Crystal record: LuNiF5 (C2/c)

This crystal was derived from YCoF5 (C2/c) by replacing Y by Lu, then replacing Co by Ni.

r2SCAN: meta-GGA DFT (VASP), gave the structure
HSE06: hybrid DFT (VASP), at the r2SCAN geometry
PBEsol: plane-wave DFT (GPAW), relaxed for itself
PET-OMat-S: machine-learned potential, relaxed for itself

Computing times, on virtual CPUs of a shared Intel Xeon server
Method | k-points | One run
r2SCAN (VASP) | 5×5×4 | not given
r2SCAN (GPAW) | 5×5×4 | 20 min on 8 CPUs
PBEsol (GPAW) | 5×5×4 | 6.2 min on 8 CPUs
HSE06 (VASP) | 3×3×2 | not given
PET-OMat-S | n/a | under 1 s on 1 CPU
PBEsol+DMFT (w2dynamics) | 6×6×6 | not given
One run is the wall time to compute the 14-atom cell from scratch, at fixed geometry with those k-points, plus any analysis of its bands, orbitals and charges, which differs between methods. DMFT's k-points and times are for primitive cells, which can have fewer atoms, and one run covers its bands and all the iterations of its loop.

The spins were started parallel, and another order may lie lower.

Method | Band gap (eV) | Formation energy (eV/atom) | Spin moment per atom (μB) | Volume per atom (Å³)
r2SCAN | 2.98 | −3.429 | 0.29 | 13.83
HSE06 | 6.09 | n/a | 0.29 | n/a
PBEsol | 1.08 | −2.942 | 0.29 | 13.71
PET-OMat-S | n/a | n/a | n/a | 14.02

In r2SCAN the valence edge is mainly Ni d; the conduction edge is mainly Ni d. The Bethe-Salpeter method HSE06+BSE in the program VASP has no result, as its attraction between an electron and a hole came out nearly as large as the gap, or larger. Dynamical mean-field theory (PBEsol+DMFT in w2dynamics; U = 8.9 eV and J = 0.93 eV on Ni d; a static U of 12 eV on F p; no 4f states) describes the paramagnet at 600 K. Such results depend on U and J, and a gap is typically 0.6 eV off. The paramagnet is an insulator, whose states are 89% Ni d just below the gap and 95% just above. It has a gap of about 7.6 eV and unscreened d moments of up to 1.9 μB.

At 0 K, PET-OMat-S finds it unstable, with imaginary vibration in a supercell of 56 atoms (down to 37i cm⁻¹).

The crystal is monoclinic, C2/c (No. 15), with a = 8.854 Å, b = 6.494 Å, c = 7.391 Å, β = 114.4°. Its sites are F 4e (0, 0.106, 1/4), 8f (0.489, 0.188, 0.035), 8f (0.241, 0.028, 0.625); Ni 4a (0, 0, 0); Lu 4e (0, 0.445, 1/4). Lu has 7 F at 2.10 to 2.32 Å; Ni has 6 F at 1.95 to 2.05 Å.